Relaxed structures: Co5PtCu

Shear strain was applied to Co5PtCu between [110] and [001]. The strain is the decrease of the right angle between them, in hundredths of a radian. Only the atoms relaxed in the strained cells.

Co5PtCu (I4mm), +0.75% shear strain between [110] and [001], spin-polarized, relaxed in PBEsol:
{"group": "Cm", "cell": {"a": 3.644, "b": 3.644, "c": 12.083, "beta": 98.24}, "sites": [["Co", "2a", 0.0666, 0.5, 0.1319], ["Co", "2a", 0.2242, 0.5, 0.4473], ["Co", "2a", 0.2895, 0, 0.5795], ["Co", "2a", 0.3588, 0.5, 0.7173], ["Co", "2a", 0.4229, 0, 0.8473], ["Cu", "2a", 0.4949, 0.5, 0.9899], ["Pt", "2a", 0.1431, 0, 0.2867]]}

Co5PtCu (I4mm), +0.75% shear strain between [110] and [001], spin-polarized, relaxed in r2SCAN:
{"group": "Cm", "cell": {"a": 3.673, "b": 3.673, "c": 12.335, "beta": 98.13}, "sites": [["Co", "2a", 0.0669, 0.5, 0.1327], ["Co", "2a", 0.224, 0.5, 0.4464], ["Co", "2a", 0.2905, 0, 0.5806], ["Co", "2a", 0.3571, 0.5, 0.7149], ["Co", "2a", 0.423, 0, 0.848], ["Cu", "2a", 0.4941, 0.5, 0.9894], ["Pt", "2a", 0.1444, 0, 0.288]]}

Co5PtCu (I4mm), +1.5% shear strain between [110] and [001], spin-polarized, relaxed in PBEsol:
{"group": "Cm", "cell": {"a": 3.644, "b": 3.644, "c": 12.069, "beta": 97.82}, "sites": [["Co", "2a", 0.0672, 0.5, 0.1319], ["Co", "2a", 0.2247, 0.5, 0.4474], ["Co", "2a", 0.2894, 0, 0.5795], ["Co", "2a", 0.3589, 0.5, 0.7173], ["Co", "2a", 0.4222, 0, 0.8473], ["Cu", "2a", 0.4949, 0.5, 0.9899], ["Pt", "2a", 0.1428, 0, 0.2867]]}

Co5PtCu (I4mm), +1.5% shear strain between [110] and [001], spin-polarized, relaxed in r2SCAN:
{"group": "Cm", "cell": {"a": 3.673, "b": 3.673, "c": 12.322, "beta": 97.71}, "sites": [["Co", "2a", 0.0675, 0.5, 0.1327], ["Co", "2a", 0.2248, 0.5, 0.4464], ["Co", "2a", 0.2906, 0, 0.5806], ["Co", "2a", 0.3568, 0.5, 0.7149], ["Co", "2a", 0.422, 0, 0.848], ["Cu", "2a", 0.4935, 0.5, 0.9894], ["Pt", "2a", 0.1448, 0, 0.288]]}

Co5PtCu (I4mm), +2.25% shear strain between [110] and [001], spin-polarized, relaxed in PBEsol:
{"group": "Cm", "cell": {"a": 3.644, "b": 3.644, "c": 12.056, "beta": 97.4}, "sites": [["Co", "2a", 0.0678, 0.5, 0.1319], ["Co", "2a", 0.2253, 0.5, 0.4474], ["Co", "2a", 0.2892, 0, 0.5795], ["Co", "2a", 0.359, 0.5, 0.7173], ["Co", "2a", 0.4214, 0, 0.8472], ["Cu", "2a", 0.4948, 0.5, 0.9899], ["Pt", "2a", 0.1425, 0, 0.2867]]}

Co5PtCu (I4mm), +2.25% shear strain between [110] and [001], spin-polarized, relaxed in r2SCAN:
{"group": "Cm", "cell": {"a": 3.673, "b": 3.673, "c": 12.309, "beta": 97.29}, "sites": [["Co", "2a", 0.0681, 0.5, 0.1327], ["Co", "2a", 0.2256, 0.5, 0.4465], ["Co", "2a", 0.2908, 0, 0.5806], ["Co", "2a", 0.3564, 0.5, 0.7149], ["Co", "2a", 0.4209, 0, 0.848], ["Cu", "2a", 0.4929, 0.5, 0.9894], ["Pt", "2a", 0.1452, 0, 0.288]]}
